Relaxed structures: PbCl4

In PbCl4 at 3 GPa, every Pb atom was replaced by Si, Ge or Sn. Each began in the structure of PbCl4, and the atoms and the lattice relaxed at 3 GPa within its symmetry.

SiCl4 (C2/c), at 3 GPa, relaxed in r2SCAN+D3(BJ) (our DFT code):
{"group": "C2/c", "cell": {"a": 10.722, "b": 4.921, "c": 9.715, "beta": 116.94}, "sites": [["Cl", "8f", 0.1221, 0.0022, 0.9311], ["Cl", "8f", 0.1231, 0.4704, 0.6924], ["Si", "4e", 0, 0.2362, 0.75]]}

SiCl4 (C2/c), at 3 GPa, relaxed in rVV10 (our DFT code):
{"group": "C2/c", "cell": {"a": 10.734, "b": 4.914, "c": 9.704, "beta": 116.9}, "sites": [["Cl", "8f", 0.1233, 0.0001, 0.4332], ["Cl", "8f", 0.1243, 0.4737, 0.1916], ["Si", "4e", 0, 0.2368, 0.25]]}

SiCl4 (C2/c), at 3 GPa, relaxed in HSE06+D3(BJ) (our DFT code):
{"group": "C2/c", "cell": {"a": 10.706, "b": 4.913, "c": 9.694, "beta": 116.95}, "sites": [["Cl", "8f", 0.122, 0.002, 0.431], ["Cl", "8f", 0.1229, 0.47, 0.1924], ["Si", "4e", 0, 0.236, 0.25]]}

SiCl4 (C2/c), at 3 GPa, relaxed in rev-vdW-DF2 (CP2K):
{"group": "C2/c", "cell": {"a": 10.733, "b": 4.884, "c": 9.663, "beta": 116.83}, "sites": [["Cl", "8f", 0.1229, 0.0014, 0.4336], ["Cl", "8f", 0.1241, 0.4764, 0.1914], ["Si", "4e", 0, 0.2386, 0.25]]}

GeCl4 (C2/c), at 3 GPa, relaxed in r2SCAN+D3(BJ) (our DFT code):
{"group": "C2/c", "cell": {"a": 10.915, "b": 4.932, "c": 9.771, "beta": 116.68}, "sites": [["Cl", "8f", 0.1259, 0.0033, 0.938], ["Cl", "8f", 0.1268, 0.4844, 0.1898], ["Ge", "4e", 0, 0.2404, 0.25]]}

GeCl4 (C2/c), at 3 GPa, relaxed in rVV10 (our DFT code):
{"group": "C2/c", "cell": {"a": 10.953, "b": 4.919, "c": 9.755, "beta": 116.59}, "sites": [["Cl", "8f", 0.1277, 0.0064, 0.9414], ["Cl", "8f", 0.1286, 0.4908, 0.1885], ["Ge", "4e", 0, 0.2419, 0.25]]}

GeCl4 (C2/c), at 3 GPa, relaxed in HSE06+D3(BJ) (our DFT code):
{"group": "C2/c", "cell": {"a": 10.907, "b": 4.925, "c": 9.754, "beta": 116.68}, "sites": [["Cl", "8f", 0.1258, 0.0033, 0.9378], ["Cl", "8f", 0.1266, 0.4842, 0.1897], ["Ge", "4e", 0, 0.2404, 0.25]]}

GeCl4 (C2/c), at 3 GPa, relaxed in rev-vdW-DF2 (CP2K):
{"group": "C2/c", "cell": {"a": 10.961, "b": 4.91, "c": 9.74, "beta": 116.58}, "sites": [["Cl", "8f", 0.1272, 0.0054, 0.9411], ["Cl", "8f", 0.1282, 0.491, 0.1887], ["Ge", "4e", 0, 0.2423, 0.25]]}

SnCl4 (C2/c), at 3 GPa, relaxed in r2SCAN+D3(BJ) (our DFT code):
{"group": "C2/c", "cell": {"a": 11.301, "b": 4.986, "c": 9.91, "beta": 116.26}, "sites": [["Cl", "8f", 0.1319, 0.487, 0.6843], ["Cl", "8f", 0.1324, 0.0148, 0.949], ["Sn", "4e", 0, 0.2487, 0.25]]}

SnCl4 (C2/c), at 3 GPa, relaxed in rVV10 (our DFT code):
{"group": "C2/c", "cell": {"a": 11.332, "b": 4.974, "c": 9.892, "beta": 116.2}, "sites": [["Cl", "8f", 0.1335, 0.4804, 0.6829], ["Cl", "8f", 0.1343, 0.0188, 0.9524], ["Sn", "4e", 0, 0.2496, 0.25]]}

SnCl4 (C2/c), at 3 GPa, relaxed in HSE06+D3(BJ) (our DFT code):
{"group": "C2/c", "cell": {"a": 11.274, "b": 4.968, "c": 9.874, "beta": 116.25}, "sites": [["Cl", "8f", 0.1316, 0.4874, 0.6843], ["Cl", "8f", 0.1322, 0.0147, 0.9487], ["Sn", "4e", 0, 0.2486, 0.25]]}

SnCl4 (C2/c), at 3 GPa, relaxed in rev-vdW-DF2 (CP2K):
{"group": "C2/c", "cell": {"a": 11.357, "b": 4.967, "c": 9.885, "beta": 116.19}, "sites": [["Cl", "8f", 0.1334, 0.4802, 0.683], ["Cl", "8f", 0.1343, 0.0188, 0.9528], ["Sn", "4e", 0, 0.2495, 0.25]]}
